Crystal record: ReMo3S5Te3 (P3m1)

ReMo3S5Te3 was derived from WMo3S5Te3 (P3m1; itself made from MoS2 by substitution) by replacing W by Re.

How was it computed?
The geometry is from rev-vdW-DF2 (VASP, 450 eV cutoff) under symmetry constraints.

Computing times, on virtual CPUs of a shared server
Method | k-points | One run
rev-vdW-DF2 (VASP) | 11×11×1 | not given
r2SCAN (GPAW) | 11×11×1 | 4.6 min on 4 CPUs
One run is the wall time to compute the 12-atom cell from scratch, at fixed geometry with those k-points, plus any analysis of its bands, orbitals and charges, which differs between methods.

A machine-learned potential finds that this structure, once disturbed, distorts and gains at least 14 meV per atom. The density of states is a broadened average over interpolated bands, and can be 20% or more from the value at the Fermi level itself. The formation energy's elemental references include the S8 molecule.

Where are the atoms?
data_ReMo3S5Te3
_symmetry_space_group_name_H-M 'P3m1'
_symmetry_Int_Tables_number 156
_cell_length_a 3.268
_cell_length_b 3.268
_cell_length_c 26.001
_cell_angle_alpha 90
_cell_angle_beta 90
_cell_angle_gamma 120
loop_
_atom_site_label
_atom_site_fract_x
_atom_site_fract_y
_atom_site_fract_z
S1 0.3333 0.6667 0.8252
S2 0.3333 0.6667 0.9434
S3 0.6667 0.3333 0.1773
S4 0.6667 0.3333 0.0593
S5 0.3333 0.6667 0.433
Mo1 0.6667 0.3333 0.8844
Mo2 0.6667 0.3333 0.3751
Mo3 0.3333 0.6667 0.1183
Te1 0.6667 0.3333 0.7034
Te2 0.6667 0.3333 0.5526
Te3 0.3333 0.6667 0.3
Re1 0.3333 0.6667 0.628

What does the calculation predict?
Method | Formation energy (eV/atom) | Volume per atom (Å³) | Density of states within 0.4 eV of E_F (states/eV per atom)
rev-vdW-DF2 | −0.576 | 20.04 | 0.26

It has no band gap in rev-vdW-DF2, and the states at the Fermi level are mainly Re d and Mo d.